Relaxed structures: MoWPt2Pd2

In MoWPt2Pd2, a fraction x of the W atoms was replaced by Cr. Every composition used one cell of 12 atoms with 2 of these sites, and the atoms and the lattice relaxed.

MoWPt2Pd2 (Pmm2), relaxed in PBEsol (VASP):
{"group": "Pmm2", "cell": {"a": 2.746, "b": 3.923, "c": 16.407}, "sites": [["Mo", "1a", 0, 0, 0.5004], ["Mo", "1d", 0.5, 0.5, 0.7496], ["Pd", "1a", 0, 0, 0.3331], ["Pd", "1a", 0, 0, 0.8332], ["Pd", "1d", 0.5, 0.5, 0.0833], ["Pd", "1d", 0.5, 0.5, 0.583], ["Pt", "1a", 0, 0, 0.1688], ["Pt", "1a", 0, 0, 0.6688], ["Pt", "1d", 0.5, 0.5, 0.4186], ["Pt", "1d", 0.5, 0.5, 0.919], ["W", "1a", 0, 0, 0.9999], ["W", "1d", 0.5, 0.5, 0.2506]]}
